Computed properties of YCu2SiGe (I4mm)

This crystal was built from CeCu2SiGe (I4mm; itself made from CeCu2Si2 by substitution) by replacing Ce by Y.

The geometry is from PBE (VASP, 500 eV cutoff) under symmetry constraints. Values from the machine-learned potential SevenNet-l3i5 and PBEsol (GPAW) follow a separate relaxation.

Computing times, on virtual CPUs of a shared server
Method | k-points | One run
PBE (VASP) | 9×9×9 | not given
PBEsol (GPAW) | 9×9×9 | 69 s on 2 CPUs
r2SCAN (GPAW) | 9×9×9 | 2.2 min on 4 CPUs
SevenNet-l3i5 | n/a | under 1 s on 1 CPU
One run is the wall time to compute the 5-atom cell from scratch, at fixed geometry with those k-points, plus any analysis of its bands, orbitals and charges, which differs between methods.

The density of states is a broadened average over interpolated bands, and can be 20% or more from the value at the Fermi level itself.

The crystal is tetragonal (I4mm). Its primitive cell in extended XYZ format, in Å:
5
Lattice="0 -4.0216 0 -4.0216 0 0 2.0108 -2.0108 -5.0886" pbc="T T T"
Si 0 -4.022 -3.854
Cu 0 -2.011 -2.589
Cu -2.011 -4.022 -2.589
Ge -2.011 -2.011 -1.172
Y -2.011 -2.011 -5.063

Property | Method and value
Formation energy (eV/atom) | PBE gives −0.550, SevenNet-l3i5 gives −0.565, PBEsol gives −0.613
Volume per atom (Å³) | PBE gives 16.46, SevenNet-l3i5 gives 16.41, PBEsol gives 15.86
Bulk modulus (GPa) | SevenNet-l3i5 gives 106
Density of states within 0.4 eV of E_F (states/eV per atom) | PBE gives 0.23, PBEsol gives 0.22

It has no band gap in PBE.

At 0 K, SevenNet-l3i5 finds no imaginary vibration in a supercell of 40 atoms.